Relaxed structures: Zn2Sc2O5

Biaxial strain was applied to Zn2Sc2O5 in the (11-20) plane. Positive strain is tensile. Indices refer to the conventional cell of the ordered crystal (P63/mmc). The atoms and the rest of the lattice relaxed, so that the only stress is the imposed one.

Zn2Sc2O5 (P63/mmc), -0.75% biaxial strain in the (11-20) plane, relaxed in PBE (VASP):
{"group": "Cmcm", "cell": {"a": 3.394, "b": 5.793, "c": 22.954}, "sites": [["O", "4c", 0, 0.3331, 0.25], ["O", "8f", 0, 0.3293, 0.6567], ["O", "8f", 0, 0.3333, 0.0431], ["Sc", "4a", 0, 0, 0], ["Sc", "4c", 0, 0.3313, 0.75], ["Zn", "8f", 0, 0.3353, 0.1293]]}

Zn2Sc2O5 (P63/mmc), -1.5% biaxial strain in the (11-20) plane, relaxed in PBE (VASP):
{"group": "Cmcm", "cell": {"a": 3.42, "b": 5.749, "c": 22.781}, "sites": [["O", "4c", 0, 0.3341, 0.25], ["O", "8f", 0, 0.3237, 0.6565], ["O", "8f", 0, 0.3335, 0.0431], ["Sc", "4a", 0, 0, 0], ["Sc", "4c", 0, 0.3279, 0.75], ["Zn", "8f", 0, 0.3387, 0.1295]]}

Zn2Sc2O5 (P63/mmc), -2.25% biaxial strain in the (11-20) plane, relaxed in PBE (VASP):
{"group": "Cmcm", "cell": {"a": 3.448, "b": 5.705, "c": 22.607}, "sites": [["O", "4c", 0, 0.3358, 0.25], ["O", "8f", 0, 0.3167, 0.6562], ["O", "8f", 0, 0.3338, 0.043], ["Sc", "4a", 0, 0, 0], ["Sc", "4c", 0, 0.3236, 0.75], ["Zn", "8f", 0, 0.3432, 0.1297]]}

Zn2Sc2O5 (P63/mmc), -2.25% biaxial strain in the (11-20) plane, other dimensions held, relaxed in PBE (VASP):
{"group": "Cmcm", "cell": {"a": 3.37, "b": 5.705, "c": 22.607}, "sites": [["O", "4c", 0, 0.3364, 0.25], ["O", "8f", 0, 0.3229, 0.6565], ["O", "8f", 0, 0.3338, 0.0432], ["Sc", "4a", 0, 0, 0], ["Sc", "4c", 0, 0.3266, 0.75], ["Zn", "8f", 0, 0.3404, 0.1295]]}
